HfZrS2Te2 (P-3m1)

This crystal was derived from HfSnS2Te2 (P-3m1; itself made from HfS2 by substitution) by replacing Sn by Zr.

How was it computed?
Our DFT code relaxed the cell in rVV10, with our DFT code's soft PAW datasets, plane waves to 420 eV, Gaussian smearing of 0.1 eV. That geometry also served for the hybrid HSE06 (our DFT code). A copy was also relaxed with r2SCAN+rVV10 (VASP).

Computing times, on virtual CPUs of a shared AMD EPYC server
Method | k-points | One run
rVV10 (our DFT code) | 11×11×3 | 38 s on 1 CPU
r2SCAN+rVV10 (VASP) | 11×11×3 | not given
HSE06 (our DFT code) | 9×9×3 | 42 s on 6 CPUs
HSE06 (VASP) | 12×12×4 | not given
One run is the wall time to compute the 6-atom cell from scratch, at fixed geometry with those k-points, plus any analysis of its bands, orbitals and charges, which differs between methods. HSE06 (VASP) takes its exact exchange from every second k-point along each axis.

The formation energy's elemental references include the S8 molecule. HSE06 tends to make a metal's bands too wide and its moments too large, so a GGA is often nearer to measurement. The density of states is a broadened average over interpolated bands, and can be 20% or more from the value at the Fermi level itself. The geometry comes from the rVV10 functional, which tends to make lattice constants too large, by up to about 3%.

Where are the atoms?
data_HfZrS2Te2
_symmetry_space_group_name_H-M 'P-3m1'
_symmetry_Int_Tables_number 164
_cell_length_a 3.827
_cell_length_b 3.827
_cell_length_c 12.696
_cell_angle_alpha 90
_cell_angle_beta 90
_cell_angle_gamma 120
loop_
_atom_site_label
_atom_site_fract_x
_atom_site_fract_y
_atom_site_fract_z
S1 0.3333 0.6667 0.1111
Zr1 0 0 0
Te1 0.6667 0.3333 0.3535
Hf1 0 0 0.5

What does the calculation predict?
Formation energy (eV/atom): rVV10 gives −1.205, r2SCAN+rVV10 gives −1.391
Volume per atom (Å³): rVV10 gives 26.84, r2SCAN+rVV10 gives 26.48
Bulk modulus (GPa): rVV10 gives 32
Density of states at E_F (states/eV per atom): rVV10 gives 0.34, HSE06 gives 0.24, r2SCAN+rVV10 gives 0.27

It has no band gap in rVV10, and the states at the Fermi level are mainly Zr d and Hf d. It has none in HSE06 either. Local-orbital LDA in the program SIESTA disagrees on the volume per atom, giving 24.12 Å³.

What is known of its stability?
At 0 K, rVV10 finds no imaginary vibration at the zone centre.